Relaxed structures: ZrTaCSi

Hydrostatic pressure was applied to ZrTaCSi. The atoms and the lattice relaxed at each pressure.

ZrTaCSi (R3m), at 4 GPa, relaxed in PBE (VASP):
{"group": "R3m", "cell": {"a": 3.201, "c": 19.995}, "sites": [["C", "3a", 0, 0, 0.2457], ["Si", "3a", 0, 0, 0.7544], ["Ta", "3a", 0, 0, 0.5207], ["Zr", "3a", 0, 0, 0.9792]]}

ZrTaCSi (R3m), at 8 GPa, relaxed in PBE (VASP):
{"group": "R3m", "cell": {"a": 3.179, "c": 19.868}, "sites": [["C", "3a", 0, 0, 0.7542], ["Si", "3a", 0, 0, 0.2458], ["Ta", "3a", 0, 0, 0.4796], ["Zr", "3a", 0, 0, 0.0204]]}

ZrTaCSi (R3m), at 16 GPa, relaxed in PBE (VASP):
{"group": "R3m", "cell": {"a": 3.139, "c": 19.651}, "sites": [["C", "3a", 0, 0, 0.2461], ["Si", "3a", 0, 0, 0.7539], ["Ta", "3a", 0, 0, 0.5198], ["Zr", "3a", 0, 0, 0.9802]]}

ZrTaCSi (R3m), at 16 GPa, relaxed in r2SCAN (VASP):
{"group": "R3m", "cell": {"a": 3.147, "c": 19.494}, "sites": [["C", "3a", 0, 0, 0.2457], ["Si", "3a", 0, 0, 0.7542], ["Ta", "3a", 0, 0, 0.5196], ["Zr", "3a", 0, 0, 0.9804]]}
